Computed properties of Sn6Pb2TeSe7 (I4/mmm)

This crystal was modelled from Sn3GeTe4 (P4/mmm) by replacing 87.5% of the Te by Se in an ordered pattern, then replacing Ge by Pb.

Method
Structure relaxed by r2SCAN in the program VASP. Also run on that structure: TASK (VASP). Relaxed separately: PBEsol (VASP) and the machine-learned potential PET-OMAD-S.

Computing times, on virtual CPUs of a shared Intel Xeon server
Method | k-points | One run
r2SCAN (VASP) | 5×5×5 | not given
r2SCAN (GPAW) | 5×5×5 | 76 min on 8 CPUs
PBEsol (VASP) | 5×5×5 | not given
TASK (VASP) | 5×5×5 | not given
PET-OMAD-S | n/a | under 1 s on 1 CPU
One run is the wall time to compute the 16-atom cell from scratch, at fixed geometry with those k-points, plus any analysis of its bands, orbitals and charges, which differs between methods.

Spin-orbit coupling is left out of the properties listed below, though the crystal holds Pb and Te. TASK is a meta-GGA for band gaps, whose exchange depends strongly on the kinetic energy density, with LDA correlation.

Structure
The crystal is tetragonal (I4/mmm). Its primitive cell in POSCAR format:
Sn6Pb2TeSe7
1.0
-4.3312 4.3312 0
-4.3312 -4.3312 0
4.3312 0 12.2102
Pb Sn Se Te
2 6 7 1
Direct
0.25 0.25 0.5
0.75 0.75 0.5
0 0 0
0.5 0.5 0
0.1255 0.6255 0.2511
0.6194 0.1194 0.2389
0.3745 0.8745 0.7489
0.8806 0.3806 0.7611
0.0018 0.5018 0.0036
0.4982 0.9982 0.9964
0.25 0.75 0.5
0.1227 0.1227 0.2453
0.6227 0.6227 0.2453
0.3773 0.3773 0.7547
0.8773 0.8773 0.7547
0.75 0.25 0.5

Stability
At 0 K, PET-OMAD-S finds it unstable, with imaginary vibration at the zone centre (down to 40i cm⁻¹).

Properties
Property | r2SCAN | PBEsol | PET-OMAD-S | TASK
Band gap (eV) | 0.00 | 0.00 | n/a | 0.14
Formation energy (eV/atom) | −0.433 | −0.426 | −0.425 | n/a
Volume per atom (Å³) | 28.63 | 27.62 | 27.63 | n/a

It has no band gap in r2SCAN.